LuYOsZn (F-43m)

This crystal was modelled from LuYOsAg (F-43m; itself made from Lu2OsCd by substitution) by replacing Ag by Zn.

The geometry is from PBEsol (VASP, 500 eV cutoff) under symmetry constraints. Values from the machine-learned potential PET-MAD-S 1.6, r2SCAN (GPAW) and PBE (ABINIT) follow a separate relaxation.

Computing times, on virtual CPUs of a shared server
Method | k-points | One run
PBEsol (VASP) | 9×9×9 | not given
PBE (ABINIT) | 9×9×9 | 2.1 min on 6 CPUs
r2SCAN (GPAW) | 9×9×9 | not given
PET-MAD-S 1.6 | n/a | under 1 s on 1 CPU
One run is the wall time to compute the 4-atom cell from scratch, at fixed geometry with those k-points, plus any analysis of its bands, orbitals and charges, which differs between methods.

The density of states is a broadened average over interpolated bands, and can be 20% or more from the value at the Fermi level itself. The Fermi velocity is from interpolated bands, which at times puts it 10 to 20% too low.

The crystal is cubic (F-43m). Its primitive cell in fractional coordinates:
a, b, c = 4.787, 4.787, 4.787 Å; α, β, γ = 60°, 60°, 60°
Y 0.75 0.75 0.75
Zn 0.5 0.5 0.5
Lu 0.25 0.25 0.25
Os 0 0 0

Property | PBEsol | PET-MAD-S 1.6 | r2SCAN | PBE
Formation energy (eV/atom) | −0.307 | −0.395 | −0.346 | n/a
Volume per atom (Å³) | 19.39 | 19.92 | 19.97 | 20.32
Bulk modulus (GPa) | 113 | 97 | n/a | n/a
Density of states at E_F (states/eV per atom) | 0.54 | n/a | 0.49 | 0.58
Shear modulus (GPa) | 44 | 36 | n/a | n/a
Debye temperature from elasticity (K) | 248 | 224 | n/a | n/a
Highest phonon at Γ (cm⁻¹) | 186 | 180 | n/a | n/a
Mean Fermi velocity (10⁵ m/s) | 5.3 | n/a | 5.7 | 5.1

It has no band gap in PBEsol. In GPAW, PBEsol gives a formation energy of −0.264 eV/atom.

At 0 K, PBEsol finds no imaginary vibration at the zone centre.